Relaxed structures: AlSb

The amount of Ge in AlSb was varied, by putting it in place of one Al atom in cells of 36, 16 and 8 atoms. In each cell the atoms and the lattice relaxed.

Ge substituting for Al in AlSb (P63mc), 5.56% Ge, spin-polarized, relaxed in PBE (VASP):
{"group": "R3m", "cell": {"a": 13.216, "c": 21.689}, "sites": [["Al", "3a", 0, 0, 0.6117], ["Al", "3a", 0, 0, 0.9459], ["Al", "9b", 0.1102, 0.5551, 0.1118], ["Al", "9b", 0.1103, 0.5552, 0.7786], ["Al", "9b", 0.111, 0.222, 0.7788], ["Al", "18c", 0.0012, 0.3337, 0.6122], ["Ge", "3a", 0, 0, 0.2779], ["Sb", "3a", 0, 0, 0.071], ["Sb", "3a", 0, 0, 0.4054], ["Sb", "3a", 0, 0, 0.7366], ["Sb", "9b", 0.1056, 0.5528, 0.9031], ["Sb", "9b", 0.111, 0.222, 0.5699], ["Sb", "9b", 0.111, 0.222, 0.9036], ["Sb", "18c", 0.0001, 0.3337, 0.4035]]}

Ge substituting for Al in AlSb (P63mc), 12.5% Ge, relaxed in PBE (VASP):
16
Lattice="-4.4181 0.0039 -7.2243 4.4181 0.0039 -7.2243 4.4181 -7.6419 0.0041" pbc="T T T"
Sb 4.339 -5.056 -11.731
Sb 2.209 -1.338 -11.727
Al 2.209 -6.38 -10.775
Al -0.009 -2.536 -10.802
Sb 2.209 -6.362 -8.069
Sb 6.627 -6.37 -8.105
Sb 0 -2.539 -8.105
Sb 4.418 -2.539 -8.105
Al -0.016 -5.084 -7.211
Al 4.434 -5.084 -7.211
Al -2.209 -1.281 -7.199
Al 2.209 -1.271 -7.214
Sb 4.498 -5.06 -4.507
Sb 2.209 -1.272 -4.5
Ge 2.209 -6.357 -3.652
Al 0.009 -2.54 -3.578

Ge substituting for Al in AlSb (P63mc), 25% Ge, relaxed in PBE (VASP):
8
Lattice="4.4771 0 0 -2.2385 3.8773 0 0 0 14.202" pbc="T T T"
Al 0 2.585 0.006
Sb 0 2.585 2.719
Ge 2.239 1.292 3.539
Sb 2.239 1.292 6.258
Al 0 2.585 7.075
Sb 0 2.585 9.786
Al 2.239 1.292 10.652
Sb 2.239 1.292 13.364
